Trigonal Ba3Zr2TiO9 from first principles

Ba3Zr2TiO9 was derived from Pb3Zr2TiO9 (P3m1) by replacing Pb by Ba.

PBE: plane-wave DFT (VASP), gave the structure
MACE-MPA-0+D3(BJ): machine-learned potential, relaxed for itself
r2SCAN: meta-GGA DFT (VASP), at the PBE geometry

Computing times, on virtual CPUs of a shared server
Method | k-points | One run
PBE (VASP) | 5×5×4 | 6.2 min on 1 CPU
r2SCAN (VASP) | 5×5×4 | 12 min on 2 CPUs
MACE-MPA-0+D3(BJ) | n/a | under 1 s on 1 CPU
One run is the wall time to compute the 15-atom cell from scratch, at fixed geometry with those k-points, plus any analysis of its bands, orbitals and charges, which differs between methods.

A static permittivity above about 25 can be sensitive to the pseudopotentials for Ba and Ti. Programs then differ by 10 to 40%, and two that agree can share an error.

data_Ba3Zr2TiO9
_symmetry_space_group_name_H-M 'P-3m1'
_symmetry_Int_Tables_number 164
_cell_length_a 5.876
_cell_length_b 5.876
_cell_length_c 7.204
_cell_angle_alpha 90
_cell_angle_beta 90
_cell_angle_gamma 120
loop_
_atom_site_label
_atom_site_fract_x
_atom_site_fract_y
_atom_site_fract_z
O1 0.1615 0.3231 0.1599
O2 0 0.5 0.5
Ti1 0 0 0
Zr1 0.3333 0.6667 0.3277
Ba1 0 0 0.5
Ba2 0.6667 0.3333 0.1635

Zr has 6 O at 2.10 to 2.13 Å; Ti has 6 O at 2.01 Å.

Property | Method and value
Band gap (eV) | PBE gives 2.50, r2SCAN gives 2.95
Formation energy (eV/atom) | PBE gives −3.253, MACE-MPA-0+D3(BJ) gives −3.414
Volume per atom (Å³) | PBE gives 14.36, MACE-MPA-0+D3(BJ) gives 14.36
Mean static permittivity | PBE gives 158.1
Bulk modulus (GPa) | PBE gives 153, MACE-MPA-0+D3(BJ) gives 158
Harmonic-mean electron mass (m_e) | PBE gives 0.664

In PBE the gap is indirect; the valence edge is mainly O p; the conduction edge is mainly Ti d and Zr d.

At 0 K, PBE finds no imaginary vibration at the zone centre.